Relaxed structures: SrOs2O6

In SrOs2O6, every Sr atom was replaced by Ca or Ba. Each began in the structure of SrOs2O6, and the atoms and the lattice relaxed within its symmetry.

SrOs2O6 (P-31m), relaxed in PBEsol (our DFT code):
{"group": "P-31m", "cell": {"a": 5.296, "c": 5.092}, "sites": [["O", "6k", 0, 0.3805, 0.2999], ["Os", "2d", "1/3", "2/3", 0.5], ["Sr", "1a", 0, 0, 0]]}

SrOs2O6 (P-31m), relaxed in optB86b-vdW (VASP):
{"group": "P-31m", "cell": {"a": 5.351, "c": 5.07}, "sites": [["O", "6k", 0, 0.3807, 0.2962], ["Os", "2d", "1/3", "2/3", 0.5], ["Sr", "1a", 0, 0, 0]]}

SrOs2O6 (P-31m), relaxed in BEEF-vdW (VASP):
{"group": "P-31m", "cell": {"a": 5.383, "c": 5.209}, "sites": [["O", "6k", 0, 0.3807, 0.3007], ["Os", "2d", "1/3", "2/3", 0.5], ["Sr", "1a", 0, 0, 0]]}

SrOs2O6 (P-31m), relaxed in HSE06 (our DFT code):
{"group": "P-31m", "cell": {"a": 5.276, "c": 5.174}, "sites": [["O", "6k", 0, 0.3806, 0.3044], ["Os", "2d", "1/3", "2/3", 0.5], ["Sr", "1a", 0, 0, 0]]}

SrOs2O6 (P-31m), relaxed in HSE12 (our DFT code):
{"group": "P-31m", "cell": {"a": 5.262, "c": 5.169}, "sites": [["O", "6k", 0, 0.3805, 0.3047], ["Os", "2d", "1/3", "2/3", 0.5], ["Sr", "1a", 0, 0, 0]]}

BaOs2O6 (P-31m), relaxed in PBEsol (our DFT code):
{"group": "P-31m", "cell": {"a": 5.332, "c": 5.445}, "sites": [["Ba", "1a", 0, 0, 0], ["O", "6k", 0, 0.3862, 0.3124], ["Os", "2d", "1/3", "2/3", 0.5]]}

BaOs2O6 (P-31m), relaxed in optB86b-vdW (VASP):
{"group": "P-31m", "cell": {"a": 5.386, "c": 5.421}, "sites": [["Ba", "1a", 0, 0, 0], ["O", "6k", 0, 0.3865, 0.3088], ["Os", "2d", "1/3", "2/3", 0.5]]}

BaOs2O6 (P-31m), relaxed in BEEF-vdW (VASP):
{"group": "P-31m", "cell": {"a": 5.422, "c": 5.553}, "sites": [["Ba", "1a", 0, 0, 0], ["O", "6k", 0, 0.3868, 0.3125], ["Os", "2d", "1/3", "2/3", 0.5]]}

BaOs2O6 (P-31m), relaxed in r2SCAN (VASP):
{"group": "P-31m", "cell": {"a": 5.37, "c": 5.485}, "sites": [["Ba", "1a", 0, 0, 0], ["O", "6k", 0, 0.3876, 0.312], ["Os", "2d", "1/3", "2/3", 0.5]]}

BaOs2O6 (P-31m), relaxed in HSE06 (our DFT code):
{"group": "P-31m", "cell": {"a": 5.31, "c": 5.541}, "sites": [["Ba", "1a", 0, 0, 0], ["O", "6k", 0, 0.3857, 0.317], ["Os", "2d", "1/3", "2/3", 0.5]]}

BaOs2O6 (P-31m), relaxed in HSE12 (our DFT code):
{"group": "P-31m", "cell": {"a": 5.294, "c": 5.544}, "sites": [["Ba", "1a", 0, 0, 0], ["O", "6k", 0, 0.3852, 0.3175], ["Os", "2d", "1/3", "2/3", 0.5]]}
